Relaxed structures: TiTa4NbC6

In TiTa4NbC6, one Ti atom in 4 was replaced by Sc, Mn or Hf. All runs used one cell of 48 atoms, in which the atoms and the lattice relaxed.

TiTa4NbC6 (Pmm2), relaxed in r2SCAN:
{"group": "Pmm2", "cell": {"a": 3.143, "b": 4.45, "c": 9.424}, "sites": [["C", "1a", 0, 0, 0.001], ["C", "1a", 0, 0, 0.3333], ["C", "1a", 0, 0, 0.666], ["C", "1d", 0.5, 0.5, 0.1715], ["C", "1d", 0.5, 0.5, 0.4973], ["C", "1d", 0.5, 0.5, 0.831], ["Nb", "1b", 0, 0.5, 0.0009], ["Ta", "1b", 0, 0.5, 0.6656], ["Ta", "1c", 0.5, 0, 0.1688], ["Ta", "1c", 0.5, 0, 0.4971], ["Ta", "1c", 0.5, 0, 0.8345], ["Ti", "1b", 0, 0.5, 0.333]]}

TiTa4NbC6 (Pmm2), relaxed in PBEsol:
{"group": "Pmm2", "cell": {"a": 3.125, "b": 4.424, "c": 9.369}, "sites": [["C", "1b", 0, 0.5, 0.001], ["C", "1b", 0, 0.5, 0.3332], ["C", "1b", 0, 0.5, 0.666], ["C", "1c", 0.5, 0, 0.1716], ["C", "1c", 0.5, 0, 0.4967], ["C", "1c", 0.5, 0, 0.8316], ["Nb", "1a", 0, 0, 0.0013], ["Ta", "1a", 0, 0, 0.6653], ["Ta", "1d", 0.5, 0.5, 0.1687], ["Ta", "1d", 0.5, 0.5, 0.4973], ["Ta", "1d", 0.5, 0.5, 0.8344], ["Ti", "1a", 0, 0, 0.333]]}

TiTa4NbC6 (Pmm2), relaxed in HSE06:
{"group": "Pmm2", "cell": {"a": 3.13, "b": 4.433, "c": 9.387}, "sites": [["C", "1a", 0, 0, 0.001], ["C", "1a", 0, 0, 0.3332], ["C", "1a", 0, 0, 0.6661], ["C", "1d", 0.5, 0.5, 0.1719], ["C", "1d", 0.5, 0.5, 0.4964], ["C", "1d", 0.5, 0.5, 0.8316], ["Nb", "1b", 0, 0.5, 0.0007], ["Ta", "1b", 0, 0.5, 0.666], ["Ta", "1c", 0.5, 0, 0.1684], ["Ta", "1c", 0.5, 0, 0.4973], ["Ta", "1c", 0.5, 0, 0.8347], ["Ti", "1b", 0, 0.5, 0.3327]]}

Sc substituting for Ti in TiTa4NbC6 (Pmm2), 1 in 4, relaxed in r2SCAN:
{"group": "Fmm2", "cell": {"a": 8.914, "b": 12.599, "c": 18.892}, "sites": [["C", "8b", 0.25, 0.25, 0.1668], ["C", "8b", 0.25, 0.25, 0.3334], ["C", "8b", 0.25, 0.25, 0.4997], ["C", "8c", 0, 0.1246, 0.0849], ["C", "8c", 0, 0.1247, 0.5841], ["C", "8c", 0, 0.1248, 0.9143], ["C", "8c", 0, 0.1248, 0.7512], ["C", "8c", 0, 0.1277, 0.2493], ["C", "8c", 0, 0.128, 0.4164], ["C", "8d", 0.2455, 0, 0.8333], ["C", "8d", 0.2497, 0, 0.9996], ["C", "8d", 0.2497, 0, 0.6669], ["Nb", "4a", 0, 0, 0.5003], ["Nb", "4a", 0, 0, 0.9995], ["Nb", "8c", 0, 0.2487, 0.0002], ["Sc", "4a", 0, 0, 0.3334], ["Ta", "4a", 0, 0, 0.1666], ["Ta", "4a", 0, 0, 0.6671], ["Ta", "8c", 0, 0.249, 0.6665], ["Ta", "16e", 0.2489, 0.1254, 0.7512], ["Ta", "16e", 0.2495, 0.1254, 0.9158], ["Ta", "16e", 0.2499, 0.1251, 0.0828], ["Ti", "4a", 0, 0, 0.8336], ["Ti", "8c", 0, 0.2494, 0.8336]]}

Sc substituting for Ti in TiTa4NbC6 (Pmm2), 1 in 4, relaxed in PBEsol:
{"group": "Fmm2", "cell": {"a": 8.861, "b": 12.529, "c": 18.782}, "sites": [["C", "8b", 0.25, 0.25, 0.1668], ["C", "8b", 0.25, 0.25, 0.3334], ["C", "8b", 0.25, 0.25, 0.4997], ["C", "8c", 0, 0.1246, 0.0846], ["C", "8c", 0, 0.1247, 0.5838], ["C", "8c", 0, 0.1248, 0.9143], ["C", "8c", 0, 0.1248, 0.7516], ["C", "8c", 0, 0.1276, 0.2497], ["C", "8c", 0, 0.1279, 0.4163], ["C", "8d", 0.2456, 0, 0.8334], ["C", "8d", 0.2497, 0, 0.9996], ["C", "8d", 0.2498, 0, 0.6669], ["Nb", "4a", 0, 0, 0.5], ["Nb", "4a", 0, 0, 0.9993], ["Nb", "8c", 0, 0.2487, 0], ["Sc", "4a", 0, 0, 0.3334], ["Ta", "4a", 0, 0, 0.1668], ["Ta", "4a", 0, 0, 0.6673], ["Ta", "8c", 0, 0.2489, 0.6667], ["Ta", "16e", 0.2491, 0.1254, 0.7512], ["Ta", "16e", 0.2495, 0.1254, 0.9158], ["Ta", "16e", 0.2499, 0.1251, 0.0828], ["Ti", "4a", 0, 0, 0.8335], ["Ti", "8c", 0, 0.2494, 0.8336]]}

Mn substituting for Ti in TiTa4NbC6 (Pmm2), 1 in 4, spin-polarized, relaxed in r2SCAN:
{"group": "Fmm2", "cell": {"a": 8.902, "b": 12.564, "c": 18.837}, "sites": [["C", "8b", 0.25, 0.25, 0.167], ["C", "8b", 0.25, 0.25, 0.3334], ["C", "8b", 0.25, 0.25, 0.4994], ["C", "8c", 0, 0.1239, 0.4139], ["C", "8c", 0, 0.1243, 0.2514], ["C", "8c", 0, 0.1248, 0.9141], ["C", "8c", 0, 0.1248, 0.7516], ["C", "8c", 0, 0.125, 0.0845], ["C", "8c", 0, 0.1252, 0.5845], ["C", "8d", 0.2497, 0, 0.3333], ["C", "8d", 0.2499, 0, 0.167], ["C", "8d", 0.2499, 0, 0.4995], ["Mn", "4a", 0, 0, 0.3335], ["Nb", "4a", 0, 0, 0.5], ["Nb", "4a", 0, 0, 0.9991], ["Nb", "8c", 0, 0.2478, 0.0001], ["Ta", "4a", 0, 0, 0.1672], ["Ta", "4a", 0, 0, 0.6675], ["Ta", "8c", 0, 0.248, 0.6668], ["Ta", "16e", 0.2493, 0.1252, 0.7516], ["Ta", "16e", 0.2497, 0.1253, 0.4155], ["Ta", "16e", 0.2497, 0.1255, 0.0828], ["Ti", "4a", 0, 0, 0.8337], ["Ti", "8c", 0, 0.2499, 0.3335]]}

Mn substituting for Ti in TiTa4NbC6 (Pmm2), 1 in 4, spin-polarized, relaxed in PBEsol:
{"group": "Fmm2", "cell": {"a": 8.84, "b": 12.481, "c": 18.711}, "sites": [["C", "8b", 0.25, 0.25, 0.1672], ["C", "8b", 0.25, 0.25, 0.3334], ["C", "8b", 0.25, 0.25, 0.4993], ["C", "8c", 0, 0.1224, 0.4127], ["C", "8c", 0, 0.123, 0.2528], ["C", "8c", 0, 0.1249, 0.752], ["C", "8c", 0, 0.1249, 0.9139], ["C", "8c", 0, 0.1251, 0.084], ["C", "8c", 0, 0.1252, 0.5844], ["C", "8d", 0.2463, 0, 0.3334], ["C", "8d", 0.2497, 0, 0.4994], ["C", "8d", 0.2497, 0, 0.1671], ["Mn", "4a", 0, 0, 0.3329], ["Nb", "4a", 0, 0, 0.4995], ["Nb", "4a", 0, 0, 0.9989], ["Nb", "8c", 0, 0.2487, 0.9996], ["Ta", "4a", 0, 0, 0.1673], ["Ta", "4a", 0, 0, 0.6678], ["Ta", "8c", 0, 0.249, 0.6673], ["Ta", "16e", 0.2494, 0.1253, 0.4155], ["Ta", "16e", 0.2496, 0.1252, 0.2516], ["Ta", "16e", 0.25, 0.1255, 0.5828], ["Ti", "4a", 0, 0, 0.8336], ["Ti", "8c", 0, 0.2497, 0.8335]]}

Hf substituting for Ti in TiTa4NbC6 (Pmm2), 1 in 4, relaxed in r2SCAN:
{"group": "Fmm2", "cell": {"a": 8.921, "b": 12.604, "c": 18.904}, "sites": [["C", "8b", 0.25, 0.25, 0.1667], ["C", "8b", 0.25, 0.25, 0.3334], ["C", "8b", 0.25, 0.25, 0.4998], ["C", "8c", 0, 0.1247, 0.0847], ["C", "8c", 0, 0.1248, 0.5843], ["C", "8c", 0, 0.125, 0.9144], ["C", "8c", 0, 0.125, 0.7512], ["C", "8c", 0, 0.1273, 0.2495], ["C", "8c", 0, 0.1277, 0.4162], ["C", "8d", 0.2457, 0, 0.8334], ["C", "8d", 0.2498, 0, 0.9997], ["C", "8d", 0.2499, 0, 0.6668], ["Hf", "4a", 0, 0, 0.3334], ["Nb", "4a", 0, 0, 0.5008], ["Nb", "4a", 0, 0, 0.9997], ["Nb", "8c", 0, 0.2495, 0], ["Ta", "4a", 0, 0, 0.166], ["Ta", "4a", 0, 0, 0.6669], ["Ta", "8c", 0, 0.2497, 0.6667], ["Ta", "16e", 0.2472, 0.1258, 0.7509], ["Ta", "16e", 0.2478, 0.1258, 0.9162], ["Ta", "16e", 0.25, 0.1251, 0.5828], ["Ti", "4a", 0, 0, 0.8335], ["Ti", "8c", 0, 0.249, 0.8336]]}

Hf substituting for Ti in TiTa4NbC6 (Pmm2), 1 in 4, relaxed in PBEsol:
{"group": "Fmm2", "cell": {"a": 8.868, "b": 12.533, "c": 18.796}, "sites": [["C", "8b", 0.25, 0.25, 0.1667], ["C", "8b", 0.25, 0.25, 0.3334], ["C", "8b", 0.25, 0.25, 0.4998], ["C", "8c", 0, 0.1248, 0.0844], ["C", "8c", 0, 0.1248, 0.584], ["C", "8c", 0, 0.1249, 0.9144], ["C", "8c", 0, 0.1249, 0.7515], ["C", "8c", 0, 0.1275, 0.2497], ["C", "8c", 0, 0.1278, 0.4162], ["C", "8d", 0.2454, 0, 0.8334], ["C", "8d", 0.2498, 0, 0.9997], ["C", "8d", 0.2499, 0, 0.6668], ["Hf", "4a", 0, 0, 0.3334], ["Nb", "4a", 0, 0, 0.5005], ["Nb", "4a", 0, 0, 0.9995], ["Nb", "8c", 0, 0.2494, 0.9999], ["Ta", "4a", 0, 0, 0.1663], ["Ta", "4a", 0, 0, 0.6672], ["Ta", "8c", 0, 0.2495, 0.6668], ["Ta", "16e", 0.2478, 0.1257, 0.7509], ["Ta", "16e", 0.2482, 0.1257, 0.9162], ["Ta", "16e", 0.25, 0.1251, 0.0828], ["Ti", "4a", 0, 0, 0.8334], ["Ti", "8c", 0, 0.2489, 0.8335]]}

Hf substituting for Ti in TiTa4NbC6 (Pmm2), 1 in 4, relaxed in HSE06:
{"group": "Fmm2", "cell": {"a": 8.888, "b": 12.557, "c": 18.833}, "sites": [["C", "8b", 0.25, 0.25, 0.1666], ["C", "8b", 0.25, 0.25, 0.3334], ["C", "8b", 0.25, 0.25, 0.4998], ["C", "8c", 0, 0.1247, 0.0844], ["C", "8c", 0, 0.1248, 0.5839], ["C", "8c", 0, 0.125, 0.9143], ["C", "8c", 0, 0.125, 0.7516], ["C", "8c", 0, 0.1277, 0.2497], ["C", "8c", 0, 0.1281, 0.4162], ["C", "8d", 0.245, 0, 0.8334], ["C", "8d", 0.2498, 0, 0.9997], ["C", "8d", 0.2499, 0, 0.6667], ["Hf", "4a", 0, 0, 0.3335], ["Nb", "4a", 0, 0, 0.5008], ["Nb", "4a", 0, 0, 0.9998], ["Nb", "8c", 0, 0.2494, 0.0002], ["Ta", "4a", 0, 0, 0.1659], ["Ta", "4a", 0, 0, 0.6667], ["Ta", "8c", 0, 0.2496, 0.6665], ["Ta", "16e", 0.2473, 0.1257, 0.7508], ["Ta", "16e", 0.2479, 0.1257, 0.9163], ["Ta", "16e", 0.25, 0.1251, 0.0827], ["Ti", "4a", 0, 0, 0.8336], ["Ti", "8c", 0, 0.249, 0.8337]]}
